Relaxed structures: Li3UO4

The Li and U atoms of Li3UO4 were arranged in different patterns on the sites that they share. All patterns used one cell of 16 atoms with 8 of these sites, and the atoms and the lattice relaxed.

Li3UO4 (Pmmm), spin-polarized, relaxed in PBEsol:
{"group": "Pmmm", "cell": {"a": 3.343, "b": 4.136, "c": 6.533}, "sites": [["Li", "1a", 0, 0, 0], ["Li", "2t", 0.5, 0.5, 0.1719], ["O", "1e", 0, 0.5, 0], ["O", "1g", 0, 0.5, 0.5], ["O", "2s", 0.5, 0, 0.29], ["U", "1c", 0, 0, 0.5]]}

Li3UO4 (Cmmm), spin-polarized, relaxed in PBEsol:
{"group": "Cmmm", "cell": {"a": 6.374, "b": 8.01, "c": 3.411}, "sites": [["Li", "2b", 0, 0.5, 0], ["Li", "4f", 0.25, 0.25, 0.5], ["O", "4h", 0.2243, 0, 0.5], ["O", "4i", 0, 0.2503, 0], ["U", "2a", 0, 0, 0]]}
